Relaxed structures: YMn3Al4O12

In YMn3Al4O12, one Mn atom in 6 was replaced by Ni or Ge. All runs used one cell of 40 atoms, in which the atoms and the lattice relaxed.

YMn3Al4O12 (Im-3), spin-polarized, not the ground state, relaxed in r2SCAN (VASP):
{"group": "Im-3", "cell": {"a": 7.166}, "sites": [["Al", "8c", 0.25, 0.25, 0.25], ["Mn", "6b", 0, 0, 0.5], ["O", "24g", 0, 0.3022, 0.1808], ["Y", "2a", 0, 0, 0]]}

Ni substituting for Mn in YMn3Al4O12 (Im-3), 1 in 6, spin-polarized, not the ground state, relaxed in r2SCAN (VASP):
{"group": "Pmmm", "cell": {"a": 7.138, "b": 7.15, "c": 7.179}, "sites": [["Al", "8A", 0.2511, 0.2488, 0.2497], ["Mn", "1c", 0, 0, 0.5], ["Mn", "1d", 0.5, 0, 0.5], ["Mn", "1e", 0, 0.5, 0], ["Mn", "1f", 0.5, 0.5, 0], ["Mn", "1g", 0, 0.5, 0.5], ["Ni", "1b", 0.5, 0, 0], ["O", "4u", 0, 0.3009, 0.1794], ["O", "4v", 0.5, 0.1981, 0.3202], ["O", "4w", 0.1811, 0, 0.3026], ["O", "4x", 0.3183, 0.5, 0.1971], ["O", "4y", 0.306, 0.1786, 0], ["O", "4z", 0.1978, 0.3188, 0.5], ["Y", "1a", 0, 0, 0], ["Y", "1h", 0.5, 0.5, 0.5]]}

Ni substituting for Mn in YMn3Al4O12 (Im-3), 1 in 6, spin-polarized, not the ground state, relaxed in PBEsol (VASP):
{"group": "Pmmm", "cell": {"a": 7.128, "b": 7.144, "c": 7.174}, "sites": [["Al", "8A", 0.2516, 0.2486, 0.2489], ["Mn", "1c", 0, 0, 0.5], ["Mn", "1d", 0.5, 0, 0.5], ["Mn", "1e", 0, 0.5, 0], ["Mn", "1f", 0.5, 0.5, 0], ["Mn", "1g", 0, 0.5, 0.5], ["Ni", "1b", 0.5, 0, 0], ["O", "4u", 0, 0.3013, 0.1779], ["O", "4v", 0.5, 0.1988, 0.3233], ["O", "4w", 0.1796, 0, 0.3034], ["O", "4x", 0.3199, 0.5, 0.1967], ["O", "4y", 0.3065, 0.1779, 0], ["O", "4z", 0.1965, 0.32, 0.5], ["Y", "1a", 0, 0, 0], ["Y", "1h", 0.5, 0.5, 0.5]]}

Ge substituting for Mn in YMn3Al4O12 (Im-3), 1 in 6, spin-polarized, not the ground state, relaxed in r2SCAN (VASP):
40
Lattice="0 0 7.1152 -7.2242 -0.0001 0 -0.0001 -7.2027 0" pbc="T T T"
Y -0.006 -7.181 0.006
Mn -3.617 -7.139 0.006
O -5.087 -5.882 0.006
O -2.149 -5.882 0.006
Mn -3.618 -3.614 0.006
Mn -0.013 -3.587 0.006
O -5.037 -1.255 0.006
O -2.198 -1.255 0.006
O -0.006 -4.994 1.333
O -0.006 -2.151 1.272
O -4.921 -3.584 1.421
O -2.313 -3.583 1.42
Al -5.433 -5.404 1.811
Al -1.803 -5.405 1.812
Al -5.402 -1.793 1.757
Al -1.833 -1.792 1.758
O -5.977 -7.2 2.185
O -1.257 -7.2 2.184
O -3.618 -5.863 2.199
O -3.618 -1.442 2.278
O -5.591 -4.879 3.564
O -1.644 -4.879 3.564
Y -3.618 -3.662 3.564
Mn -0.005 -3.699 3.564
O -5.917 -2.058 3.564
O -1.318 -2.057 3.564
Ge -0.006 -0.481 3.564
Mn -3.624 -0.019 3.564
O -3.618 -1.442 4.849
O -5.977 -7.2 4.942
O -1.257 -7.2 4.943
O -3.618 -5.863 4.928
Al -5.433 -5.404 5.316
Al -1.803 -5.405 5.315
Al -5.402 -1.793 5.37
Al -1.833 -1.792 5.369
O -4.921 -3.584 5.706
O -2.313 -3.583 5.707
O -0.006 -4.994 5.794
O -0.006 -2.151 5.855

Ge substituting for Mn in YMn3Al4O12 (Im-3), 1 in 6, spin-polarized, not the ground state, relaxed in PBEsol (VASP):
40
Lattice="0 0 7.1256 -7.2105 -0.0002 0 -0.0002 -7.1842 0" pbc="T T T"
Y -0.006 -7.167 0.006
Mn -3.611 -7.13 0.006
O -5.068 -5.881 0.006
O -2.154 -5.882 0.006
Mn -3.611 -3.61 0.006
Mn -0.006 -3.579 0.006
O -5.029 -1.244 0.006
O -2.193 -1.245 0.006
O -0.006 -4.985 1.317
O -0.006 -2.149 1.267
O -4.901 -3.579 1.424
O -2.321 -3.579 1.424
Al -5.423 -5.385 1.807
Al -1.799 -5.386 1.807
Al -5.387 -1.793 1.753
Al -1.835 -1.793 1.753
O -5.964 -7.183 2.189
O -3.611 -5.824 2.239
O -1.258 0 2.189
O -3.611 -1.437 2.296
O -5.63 -4.838 3.569
O -1.592 -4.84 3.569
Y -3.61 -3.66 3.569
Mn -0.006 -3.661 3.569
O -5.921 -2.082 3.569
O -1.305 -2.085 3.569
Ge -0.005 -0.467 3.569
Mn -3.611 -0.016 3.569
O -3.611 -1.437 4.842
O -5.964 -7.183 4.949
O -3.611 -5.824 4.899
O -1.258 0 4.948
Al -5.423 -5.385 5.33
Al -1.799 -5.386 5.33
Al -5.387 -1.793 5.385
Al -1.835 -1.793 5.384
O -4.901 -3.579 5.713
O -2.321 -3.579 5.714
O -0.006 -4.985 5.821
O -0.006 -2.149 5.87
